Relaxed structures: WS2

The crystal structure of WS2 was changed from P42/mnm to P21/c or Pnma. The composition was held, and the atoms and the lattice relaxed within each structure's symmetry.

WS2 (P21/c), relaxed in PBEsol (GPAW):
{"group": "P2_1/c", "cell": {"a": 6.088, "b": 5.965, "c": 6.173, "beta": 116.44}, "sites": [["S", "4e", 0.1508, 0.6506, 0.3346], ["S", "4e", 0.3567, 0.1369, 0.6261], ["W", "4e", 0.2206, 0.0078, 0.2039]]}

WS2 (Pnma), relaxed in PBEsol (GPAW):
{"group": "Pnma", "cell": {"a": 5.838, "b": 3.218, "c": 11.254}, "sites": [["S", "4c", 0.1348, 0.75, 0.2997], ["S", "4c", 0.2266, 0.75, 0.5647], ["W", "4c", 0.0081, 0.25, 0.8965]]}
